Relaxed structures: CeO2

A uniaxial stress strained CeO2 along [111]. Positive strain is tensile. The atoms and the rest of the lattice relaxed, so that the only stress is the imposed one.

CeO2 (Fm-3m), relaxed in PBE (VASP):
{"group": "Fm-3m", "cell": {"a": 5.464}, "sites": [["Ce", "4a", 0, 0, 0], ["O", "8c", 0.25, 0.25, 0.25]]}

CeO2 (Fm-3m), relaxed in PBE+D3 (GPAW):
{"group": "Fm-3m", "cell": {"a": 5.444}, "sites": [["Ce", "4a", 0, 0, 0], ["O", "8c", 0.25, 0.25, 0.25]]}

CeO2 (Fm-3m), +1.5% uniaxial strain along [111], relaxed in PBE (VASP):
{"group": "R-3m", "cell": {"a": 3.843, "c": 9.605}, "sites": [["Ce", "3a", 0, 0, 0], ["O", "6c", 0, 0, 0.2498]]}

CeO2 (Fm-3m), +1.5% uniaxial strain along [111], relaxed in PBE+D3 (GPAW):
{"group": "R-3m", "cell": {"a": 3.829, "c": 9.571}, "sites": [["Ce", "3a", 0, 0, 0], ["O", "6c", 0, 0, 0.2497]]}

CeO2 (Fm-3m), +1.5% uniaxial strain along [111], relaxed in r2SCAN (VASP):
{"group": "R-3m", "cell": {"a": 3.823, "c": 9.556}, "sites": [["Ce", "3a", 0, 0, 0], ["O", "6c", 0, 0, 0.2498]]}

CeO2 (Fm-3m), +3% uniaxial strain along [111], relaxed in PBE (VASP):
{"group": "R-3m", "cell": {"a": 3.824, "c": 9.747}, "sites": [["Ce", "3a", 0, 0, 0], ["O", "6c", 0, 0, 0.2498]]}

CeO2 (Fm-3m), +3% uniaxial strain along [111], relaxed in PBE+D3 (GPAW):
{"group": "R-3m", "cell": {"a": 3.81, "c": 9.713}, "sites": [["Ce", "3a", 0, 0, 0], ["O", "6c", 0, 0, 0.2496]]}

CeO2 (Fm-3m), +3% uniaxial strain along [111], relaxed in r2SCAN (VASP):
{"group": "R-3m", "cell": {"a": 3.804, "c": 9.697}, "sites": [["Ce", "3a", 0, 0, 0], ["O", "6c", 0, 0, 0.2497]]}

CeO2 (Fm-3m), +4.5% uniaxial strain along [111], relaxed in PBE (VASP):
{"group": "R-3m", "cell": {"a": 3.806, "c": 9.889}, "sites": [["Ce", "3a", 0, 0, 0], ["O", "6c", 0, 0, 0.2499]]}

CeO2 (Fm-3m), +4.5% uniaxial strain along [111], relaxed in PBE+D3 (GPAW):
{"group": "R-3m", "cell": {"a": 3.793, "c": 9.854}, "sites": [["Ce", "3a", 0, 0, 0], ["O", "6c", 0, 0, 0.2496]]}

CeO2 (Fm-3m), +4.5% uniaxial strain along [111], relaxed in r2SCAN (VASP):
{"group": "R-3m", "cell": {"a": 3.787, "c": 9.838}, "sites": [["Ce", "3a", 0, 0, 0], ["O", "6c", 0, 0, 0.2498]]}

CeO2 (Fm-3m), +4.5% uniaxial strain along [111], other dimensions held, relaxed in PBE (VASP):
{"group": "R-3m", "cell": {"a": 3.863, "c": 9.889}, "sites": [["Ce", "3a", 0, 0, 0], ["O", "6c", 0, 0, 0.2504]]}

CeO2 (Fm-3m), +4.5% uniaxial strain along [111], other dimensions held, relaxed in PBE+D3 (GPAW):
{"group": "R-3m", "cell": {"a": 3.85, "c": 9.854}, "sites": [["Ce", "3a", 0, 0, 0], ["O", "6c", 0, 0, 0.2501]]}

CeO2 (Fm-3m), +4.5% uniaxial strain along [111], other dimensions held, relaxed in r2SCAN (VASP):
{"group": "R-3m", "cell": {"a": 3.843, "c": 9.838}, "sites": [["Ce", "3a", 0, 0, 0], ["O", "6c", 0, 0, 0.2502]]}
